Computed properties of NaInCl4 (I-4)

This crystal was derived from NaInI4 (I-4) by replacing I by Cl.

Method
Structure relaxed by r2SCAN in our DFT code. Also run on that structure: the hybrid HSE06 (our DFT code) and LMBJ (VASP). Relaxed separately: PBEsol (our DFT code).

Computing times, on virtual CPUs of a shared AMD EPYC server
Method | k-points | One run
r2SCAN (our DFT code) | 5×5×5 | 39 s on 1 CPU
PBEsol (our DFT code) | 5×5×5 | 22 s on 1 CPU
LMBJ (VASP) | 5×5×5 | not given
HSE06 (our DFT code) | 3×3×3 | 41 s on 1 CPU
One run is the wall time to compute the 6-atom cell from scratch, at fixed geometry with those k-points, plus any analysis of its bands, orbitals and charges, which differs between methods.

The cell's proportions changed by 47% as it relaxed. LMBJ is a local form of the modified Becke-Johnson model potential for band gaps.

Structure
data_NaInCl4
_symmetry_space_group_name_H-M 'I-4'
_symmetry_Int_Tables_number 82
_cell_length_a 7.413
_cell_length_b 7.413
_cell_length_c 7.313
_cell_angle_alpha 90
_cell_angle_beta 90
_cell_angle_gamma 90
loop_
_atom_site_label
_atom_site_fract_x
_atom_site_fract_y
_atom_site_fract_z
Na1 0 0 0
In1 0.5 0 0.25
Cl1 0.3096 0.1886 0.071

Na has 4 Cl at 2.74 Å; In has 4 Cl at 2.38 Å.

Stability
At 0 K, r2SCAN finds no imaginary vibration at the zone centre, though PBEsol finds almost no stiffness against one strain.

Properties
Property | r2SCAN | HSE06 | PBEsol | LMBJ
Band gap (eV) | 4.30 | 5.15 | 3.71 | 5.81
Formation energy (eV/atom) | −1.558 | n/a | −1.342 | n/a
Volume per atom (Å³) | 33.49 | n/a | 33.91 | n/a
Harmonic-mean electron mass (m_e) | 0.731 | n/a | 0.716 | 1.342
Mean electronic permittivity | 2.34 | n/a | 2.43 | n/a
Highest TO phonon at Γ (cm⁻¹) | 322 | n/a | 318 | n/a

In r2SCAN the valence edge is mainly Cl p; the conduction edge is mainly In s and Cl p. In VASP, PBEsol gives a volume per atom of 32.90 Å³ (while in our DFT code it gives 33.91 Å³). The machine-learned potential PET-OMat-S+D3(BJ) has no result, as it relaxes the crystal to another structure.